Relaxed structures: In2Ga3AsSb4

The amount of Ge in In2Ga3AsSb4 was varied, by putting it in place of one In atom (next to 2 As and 2 Sb) in cells of 30 and 20 atoms. In each cell the atoms and the lattice relaxed.

In2Ga3AsSb4 (Cm), relaxed in r2SCAN (VASP):
{"group": "Cm", "cell": {"a": 14.553, "b": 4.394, "c": 10.74, "beta": 119.35}, "sites": [["As", "2a", 0.498, 0.5, 0.7629], ["Ga", "2a", 0.0038, 0, 0.9962], ["Ga", "2a", 0.0964, 0.5, 0.3866], ["Ga", "2a", 0.3033, 0.5, 0.2033], ["In", "2a", 0.1917, 0, 0.8005], ["In", "2a", 0.4045, 0, 0.6136], ["Sb", "2a", 0.1024, 0.5, 0.1428], ["Sb", "2a", 0.1889, 0, 0.5359], ["Sb", "2a", 0.309, 0.5, 0.9605], ["Sb", "2a", 0.4019, 0, 0.3477]]}

In2Ga3AsSb4 (Cm), relaxed in PBEsol (Quantum ESPRESSO):
{"group": "Cm", "cell": {"a": 14.49, "b": 4.375, "c": 10.692, "beta": 119.39}, "sites": [["As", "2a", 0.4979, 0.5, 0.7625], ["Ga", "2a", 0.0038, 0, 0.9965], ["Ga", "2a", 0.0965, 0.5, 0.3867], ["Ga", "2a", 0.3033, 0.5, 0.2034], ["In", "2a", 0.1917, 0, 0.8005], ["In", "2a", 0.4045, 0, 0.6133], ["Sb", "2a", 0.1024, 0.5, 0.1429], ["Sb", "2a", 0.189, 0, 0.536], ["Sb", "2a", 0.309, 0.5, 0.9605], ["Sb", "2a", 0.4019, 0, 0.3478]]}

Ge substituting for In (next to 2 As and 2 Sb) in In2Ga3AsSb4 (Cm), 16.7% Ge, relaxed in r2SCAN (VASP):
30
Lattice="-7.2649 -6.6118 -0.0069 -7.2649 6.6118 -0.0069 5.2748 0 -9.3371" pbc="T T T"
Ga -2.036 -2.166 -9.276
Ga 5.168 0 -9.297
Ga -2.036 2.166 -9.276
Sb 0.614 -2.205 -8.987
Sb -6.697 0 -8.99
Sb 0.614 2.205 -8.987
In -5.81 -2.184 -7.489
In 1.407 0 -7.47
In -5.81 2.184 -7.489
As -3.175 -2.115 -7.063
As -10.499 0 -7.122
As -3.175 2.115 -7.063
In -2.645 -4.4 -5.735
Ge -2.639 0 -5.739
In -2.645 4.4 -5.735
Sb -7.184 -2.21 -5.022
Sb -0.024 0 -5
Sb -7.184 2.21 -5.022
Ga -6.601 0 -3.664
Ga -6.682 -4.397 -3.6
Ga -6.682 4.397 -3.6
Sb -4.036 -4.435 -3.271
Sb -3.944 0 -3.331
Sb -4.036 4.435 -3.271
Ga -3.329 -2.228 -1.95
Ga -3.329 2.228 -1.95
Ga -10.584 0 -1.917
Sb -7.959 0 -1.364
Sb -8.01 -4.38 -1.297
Sb -8.01 4.38 -1.297

Ge substituting for In (next to 2 As and 2 Sb) in In2Ga3AsSb4 (Cm), 16.7% Ge, relaxed in PBEsol (Quantum ESPRESSO):
30
Lattice="-7.2215 -6.5805 -0.0053 -7.2215 6.5805 -0.0053 5.2451 0 -9.2801" pbc="T T T"
Ga -2.017 -2.156 -9.219
Ga 5.139 0 -9.241
Ga -2.017 2.156 -9.219
Sb 0.617 -2.194 -8.932
Sb -6.655 0 -8.936
Sb 0.617 2.194 -8.932
In -5.775 -2.172 -7.445
In 1.395 0 -7.419
In -5.775 2.172 -7.445
As -10.437 0 -7.068
As -3.155 -2.102 -7.013
As -3.155 2.102 -7.013
In -2.627 -4.377 -5.697
Ge -2.624 0 -5.697
In -2.627 4.377 -5.697
Sb -7.138 -2.201 -4.992
Sb -0.025 0 -4.965
Sb -7.138 2.201 -4.992
Ga -6.646 -4.376 -3.574
Ga -6.564 0 -3.645
Ga -6.646 4.376 -3.574
Sb -4.013 -4.416 -3.253
Sb -3.921 0 -3.31
Sb -4.013 4.416 -3.253
Ga -3.309 -2.22 -1.944
Ga -10.516 0 -1.907
Ga -3.309 2.22 -1.944
Sb -7.906 0 -1.354
Sb -7.963 -4.357 -1.281
Sb -7.963 4.357 -1.281

Ge substituting for In (next to 2 As and 2 Sb) in In2Ga3AsSb4 (Cm), 25% Ge, relaxed in r2SCAN (VASP):
20
Lattice="-7.2531 2.2039 0.0037 0.003 8.8256 0.0104 -1.9777 -2.2181 -9.3053" pbc="T T T"
Ga -2.035 2.176 -9.223
Ga -2.043 6.615 -9.229
Sb -6.657 -0.044 -8.954
Sb -6.628 4.415 -8.939
In -5.821 2.17 -7.462
In -5.777 6.613 -7.418
As -3.191 2.153 -7.02
As -3.156 6.667 -7.018
Ge -2.65 0.003 -5.736
In -2.628 4.407 -5.702
Sb -7.274 2.212 -5.005
Sb -7.167 6.61 -4.971
Ga -6.644 4.404 -3.592
Ga -6.633 8.827 -3.595
Sb -3.966 8.846 -3.314
Sb -4.017 4.391 -3.247
Ga -3.306 2.206 -1.915
Ga -3.321 6.612 -1.935
Sb -0.721 2.203 -1.307
Sb -0.724 6.614 -1.284

Ge substituting for In (next to 2 As and 2 Sb) in In2Ga3AsSb4 (Cm), 25% Ge, relaxed in PBEsol (Quantum ESPRESSO):
20
Lattice="-7.221 2.192 0.0063 0.0052 8.785 0.0147 -1.9677 -2.213 -9.2469" pbc="T T T"
Ga -2.015 2.158 -9.159
Ga -2.033 6.582 -9.167
Sb -6.629 -0.056 -8.903
Sb -6.589 4.39 -8.879
In -5.796 2.146 -7.419
In -5.751 6.578 -7.363
As -3.18 2.133 -6.967
As -3.143 6.637 -6.959
Ge -2.633 -0.002 -5.695
In -2.615 4.381 -5.659
Sb -7.24 2.198 -4.976
Sb -7.136 6.579 -4.933
Ga -6.618 4.38 -3.569
Ga -6.603 8.785 -3.563
Sb -3.946 8.806 -3.295
Sb -4.003 4.371 -3.225
Ga -3.286 2.196 -1.91
Ga -3.3 6.581 -1.927
Sb -0.716 2.195 -1.296
Sb -0.719 6.582 -1.264
